Relaxed structures: Sn4S5Se3

A uniaxial stress strained Sn4S5Se3 along [010]. Positive strain is tensile. Indices refer to the conventional cell of the ordered crystal (Cm). On the hexagonal axes of the simpler crystal in which S and Se aren't told apart, [010] is of the type <11-20>. The atoms and the rest of the lattice relaxed, so that the only stress is the imposed one.

Sn4S5Se3 (Cm), -3% uniaxial strain along [010], relaxed in PBE+D3(BJ) (VASP):
{"group": "Cm", "cell": {"a": 24.619, "b": 3.622, "c": 6.502, "beta": 104.93}, "sites": [["S", "2a", 0.0651, 0.5, 0.231], ["S", "2a", 0.0658, 0, 0.7328], ["S", "2a", 0.1831, 0, 0.5153], ["S", "2a", 0.1835, 0.5, 0.0179], ["S", "2a", 0.4414, 0, 0.7739], ["Se", "2a", 0.3141, 0, 0.9791], ["Se", "2a", 0.3145, 0.5, 0.483], ["Se", "2a", 0.4347, 0.5, 0.2696], ["Sn", "2a", 0.0031, 0, 0.0018], ["Sn", "2a", 0.0039, 0.5, 0.506], ["Sn", "2a", 0.2449, 0.5, 0.7442], ["Sn", "2a", 0.246, 0, 0.2455]]}

Sn4S5Se3 (Cm), -1.5% uniaxial strain along [010], relaxed in PBE+D3(BJ) (VASP):
{"group": "Cm", "cell": {"a": 24.522, "b": 3.678, "c": 6.482, "beta": 105.12}, "sites": [["S", "2a", 0.0652, 0.5, 0.2312], ["S", "2a", 0.0658, 0, 0.7326], ["S", "2a", 0.183, 0, 0.5153], ["S", "2a", 0.1835, 0.5, 0.0182], ["S", "2a", 0.4415, 0, 0.7739], ["Se", "2a", 0.314, 0, 0.9788], ["Se", "2a", 0.3144, 0.5, 0.4831], ["Se", "2a", 0.4347, 0.5, 0.2691], ["Sn", "2a", 0.0032, 0, 0.0016], ["Sn", "2a", 0.0039, 0.5, 0.5057], ["Sn", "2a", 0.2448, 0.5, 0.7445], ["Sn", "2a", 0.246, 0, 0.2459]]}

Sn4S5Se3 (Cm), +1.5% uniaxial strain along [010], relaxed in PBE+D3(BJ) (VASP):
{"group": "Cm", "cell": {"a": 24.264, "b": 3.79, "c": 6.439, "beta": 105.33}, "sites": [["S", "2a", 0.0655, 0.5, 0.899], ["S", "2a", 0.0659, 0, 0.3993], ["S", "2a", 0.1828, 0, 0.8503], ["S", "2a", 0.1832, 0.5, 0.3482], ["S", "2a", 0.4417, 0, 0.1095], ["Se", "2a", 0.314, 0, 0.6495], ["Se", "2a", 0.3145, 0.5, 0.1459], ["Se", "2a", 0.4346, 0.5, 0.601], ["Sn", "2a", 0.0036, 0, 0.0058], ["Sn", "2a", 0.0039, 0.5, 0.5025], ["Sn", "2a", 0.2446, 0.5, 0.7441], ["Sn", "2a", 0.2458, 0, 0.2451]]}

Sn4S5Se3 (Cm), +3% uniaxial strain along [010], relaxed in PBE+D3(BJ) (VASP):
{"group": "Cm", "cell": {"a": 24.1, "b": 3.846, "c": 6.417, "beta": 105.31}, "sites": [["S", "2a", 0.0583, 0.5, 0.8905], ["S", "2a", 0.317, 0, 0.6523], ["S", "2a", 0.3174, 0.5, 0.1499], ["S", "2a", 0.434, 0.5, 0.6003], ["S", "2a", 0.4343, 0, 0.1011], ["Se", "2a", 0.0655, 0, 0.3989], ["Se", "2a", 0.1854, 0, 0.8539], ["Se", "2a", 0.1859, 0.5, 0.3502], ["Sn", "2a", 0.2542, 0.5, 0.7553], ["Sn", "2a", 0.2555, 0, 0.2563], ["Sn", "2a", 0.4962, 0, 0.4974], ["Sn", "2a", 0.4962, 0.5, 0.9938]]}

Sn4S5Se3 (Cm), +3% uniaxial strain along [010], other dimensions held, relaxed in PBE+D3(BJ) (VASP):
{"group": "Cm", "cell": {"a": 24.409, "b": 3.846, "c": 6.461, "beta": 105.32}, "sites": [["S", "2a", 0.0649, 0.5, 0.2316], ["S", "2a", 0.0651, 0, 0.7313], ["S", "2a", 0.1835, 0, 0.5164], ["S", "2a", 0.1839, 0.5, 0.0189], ["S", "2a", 0.4426, 0, 0.7753], ["Se", "2a", 0.3132, 0, 0.9776], ["Se", "2a", 0.3136, 0.5, 0.4813], ["Se", "2a", 0.4354, 0.5, 0.2691], ["Sn", "2a", 0.0038, 0, 0.0015], ["Sn", "2a", 0.0038, 0.5, 0.5052], ["Sn", "2a", 0.2447, 0.5, 0.7453], ["Sn", "2a", 0.2457, 0, 0.2465]]}
